Relaxed structures: TaCuGa2

In TaCuGa2, every Cu atom was replaced by Ni, Ag or Au. Each began in the structure of TaCuGa2, and the atoms and the lattice relaxed within its symmetry.

TaCuGa2 (P4/mmm), relaxed in PBEsol (GPAW):
{"group": "P4/mmm", "cell": {"a": 3.923, "c": 3.778}, "sites": [["Cu", "1c", 0.5, 0.5, 0], ["Ga", "2e", 0, 0.5, 0.5], ["Ta", "1a", 0, 0, 0]]}

TaCuGa2 (P4/mmm), relaxed in AM05 (VASP):
{"group": "P4/mmm", "cell": {"a": 3.906, "c": 3.761}, "sites": [["Cu", "1c", 0.5, 0.5, 0], ["Ga", "2e", 0, 0.5, 0.5], ["Ta", "1a", 0, 0, 0]]}

TaCuGa2 (P4/mmm), relaxed in MS2 (VASP):
{"group": "P4/mmm", "cell": {"a": 3.9, "c": 3.752}, "sites": [["Cu", "1c", 0.5, 0.5, 0], ["Ga", "2e", 0, 0.5, 0.5], ["Ta", "1a", 0, 0, 0]]}

TaCuGa2 (P4/mmm), relaxed in TM (VASP):
{"group": "P4/mmm", "cell": {"a": 3.904, "c": 3.772}, "sites": [["Cu", "1c", 0.5, 0.5, 0], ["Ga", "2e", 0, 0.5, 0.5], ["Ta", "1a", 0, 0, 0]]}

TaCuGa2 (P4/mmm), relaxed in HSE12 (VASP):
{"group": "P4/mmm", "cell": {"a": 3.942, "c": 3.77}, "sites": [["Cu", "1c", 0.5, 0.5, 0], ["Ga", "2e", 0, 0.5, 0.5], ["Ta", "1a", 0, 0, 0]]}

TaCuGa2 (P4/mmm), relaxed in HSE06 (VASP):
{"group": "P4/mmm", "cell": {"a": 3.948, "c": 3.776}, "sites": [["Cu", "1c", 0.5, 0.5, 0], ["Ga", "2e", 0, 0.5, 0.5], ["Ta", "1a", 0, 0, 0]]}

TaNiGa2 (P4/mmm), relaxed in PBEsol (GPAW):
{"group": "P4/mmm", "cell": {"a": 3.866, "c": 3.788}, "sites": [["Ga", "2e", 0, 0.5, 0.5], ["Ni", "1c", 0.5, 0.5, 0], ["Ta", "1a", 0, 0, 0]]}

TaNiGa2 (P4/mmm), relaxed in AM05 (VASP):
{"group": "P4/mmm", "cell": {"a": 3.851, "c": 3.771}, "sites": [["Ga", "2e", 0, 0.5, 0.5], ["Ni", "1c", 0.5, 0.5, 0], ["Ta", "1a", 0, 0, 0]]}

TaNiGa2 (P4/mmm), relaxed in MS2 (VASP):
{"group": "P4/mmm", "cell": {"a": 3.849, "c": 3.769}, "sites": [["Ga", "2e", 0, 0.5, 0.5], ["Ni", "1c", 0.5, 0.5, 0], ["Ta", "1a", 0, 0, 0]]}

TaNiGa2 (P4/mmm), relaxed in TM (VASP):
{"group": "P4/mmm", "cell": {"a": 3.862, "c": 3.779}, "sites": [["Ga", "2e", 0, 0.5, 0.5], ["Ni", "1c", 0.5, 0.5, 0], ["Ta", "1a", 0, 0, 0]]}

TaNiGa2 (P4/mmm), relaxed in HSE06 (VASP):
{"group": "P4/mmm", "cell": {"a": 3.887, "c": 3.779}, "sites": [["Ga", "2e", 0, 0.5, 0.5], ["Ni", "1c", 0.5, 0.5, 0], ["Ta", "1a", 0, 0, 0]]}

TaAgGa2 (P4/mmm), relaxed in PBEsol (GPAW):
{"group": "P4/mmm", "cell": {"a": 4.11, "c": 3.763}, "sites": [["Ag", "1c", 0.5, 0.5, 0], ["Ga", "2e", 0, 0.5, 0.5], ["Ta", "1a", 0, 0, 0]]}

TaAgGa2 (P4/mmm), relaxed in AM05 (VASP):
{"group": "P4/mmm", "cell": {"a": 4.098, "c": 3.75}, "sites": [["Ag", "1c", 0.5, 0.5, 0], ["Ga", "2e", 0, 0.5, 0.5], ["Ta", "1a", 0, 0, 0]]}

TaAgGa2 (P4/mmm), relaxed in MS2 (VASP):
{"group": "P4/mmm", "cell": {"a": 4.11, "c": 3.74}, "sites": [["Ag", "1c", 0.5, 0.5, 0], ["Ga", "2e", 0, 0.5, 0.5], ["Ta", "1a", 0, 0, 0]]}

TaAgGa2 (P4/mmm), relaxed in TM (VASP):
{"group": "P4/mmm", "cell": {"a": 4.116, "c": 3.746}, "sites": [["Ag", "1c", 0.5, 0.5, 0], ["Ga", "2e", 0, 0.5, 0.5], ["Ta", "1a", 0, 0, 0]]}

TaAgGa2 (P4/mmm), relaxed in HSE06 (VASP):
{"group": "P4/mmm", "cell": {"a": 4.127, "c": 3.794}, "sites": [["Ag", "1c", 0.5, 0.5, 0], ["Ga", "2e", 0, 0.5, 0.5], ["Ta", "1a", 0, 0, 0]]}

TaAuGa2 (P4/mmm), relaxed in PBEsol (GPAW):
{"group": "P4/mmm", "cell": {"a": 4.134, "c": 3.76}, "sites": [["Au", "1c", 0.5, 0.5, 0], ["Ga", "2e", 0, 0.5, 0.5], ["Ta", "1a", 0, 0, 0]]}

TaAuGa2 (P4/mmm), relaxed in AM05 (VASP):
{"group": "P4/mmm", "cell": {"a": 4.118, "c": 3.738}, "sites": [["Au", "1c", 0.5, 0.5, 0], ["Ga", "2e", 0, 0.5, 0.5], ["Ta", "1a", 0, 0, 0]]}

TaAuGa2 (P4/mmm), relaxed in MS2 (VASP):
{"group": "P4/mmm", "cell": {"a": 4.124, "c": 3.724}, "sites": [["Au", "1c", 0.5, 0.5, 0], ["Ga", "2e", 0, 0.5, 0.5], ["Ta", "1a", 0, 0, 0]]}

TaAuGa2 (P4/mmm), relaxed in TM (VASP):
{"group": "P4/mmm", "cell": {"a": 4.133, "c": 3.735}, "sites": [["Au", "1c", 0.5, 0.5, 0], ["Ga", "2e", 0, 0.5, 0.5], ["Ta", "1a", 0, 0, 0]]}

TaAuGa2 (P4/mmm), relaxed in HSE12 (VASP):
{"group": "P4/mmm", "cell": {"a": 4.126, "c": 3.785}, "sites": [["Au", "1c", 0.5, 0.5, 0], ["Ga", "2e", 0, 0.5, 0.5], ["Ta", "1a", 0, 0, 0]]}

TaAuGa2 (P4/mmm), relaxed in HSE06 (VASP):
{"group": "P4/mmm", "cell": {"a": 4.137, "c": 3.79}, "sites": [["Au", "1c", 0.5, 0.5, 0], ["Ga", "2e", 0, 0.5, 0.5], ["Ta", "1a", 0, 0, 0]]}

TaAgGa2 (P4/mmm), held on the lattice of TaCuGa2, relaxed in r2SCAN (VASP):
{"group": "P4/mmm", "cell": {"a": 3.926, "c": 3.783}, "sites": [["Ag", "1c", 0.5, 0.5, 0], ["Ga", "2e", 0, 0.5, 0.5], ["Ta", "1a", 0, 0, 0]]}

TaAgGa2 (P4/mmm), held on the lattice of TaCuGa2, relaxed in PBEsol (GPAW):
{"group": "P4/mmm", "cell": {"a": 3.923, "c": 3.778}, "sites": [["Ag", "1c", 0.5, 0.5, 0], ["Ga", "2e", 0, 0.5, 0.5], ["Ta", "1a", 0, 0, 0]]}

TaAgGa2 (P4/mmm), held on the lattice of TaCuGa2, relaxed in AM05 (VASP):
{"group": "P4/mmm", "cell": {"a": 3.906, "c": 3.761}, "sites": [["Ag", "1c", 0.5, 0.5, 0], ["Ga", "2e", 0, 0.5, 0.5], ["Ta", "1a", 0, 0, 0]]}

TaAgGa2 (P4/mmm), held on the lattice of TaCuGa2, relaxed in MS2 (VASP):
{"group": "P4/mmm", "cell": {"a": 3.9, "c": 3.752}, "sites": [["Ag", "1c", 0.5, 0.5, 0], ["Ga", "2e", 0, 0.5, 0.5], ["Ta", "1a", 0, 0, 0]]}

TaAgGa2 (P4/mmm), held on the lattice of TaCuGa2, relaxed in TM (VASP):
{"group": "P4/mmm", "cell": {"a": 3.905, "c": 3.772}, "sites": [["Ag", "1c", 0.5, 0.5, 0], ["Ga", "2e", 0, 0.5, 0.5], ["Ta", "1a", 0, 0, 0]]}

TaAgGa2 (P4/mmm), held on the lattice of TaCuGa2, relaxed in HSE06 (VASP):
{"group": "P4/mmm", "cell": {"a": 3.948, "c": 3.777}, "sites": [["Ag", "1c", 0.5, 0.5, 0], ["Ga", "2e", 0, 0.5, 0.5], ["Ta", "1a", 0, 0, 0]]}
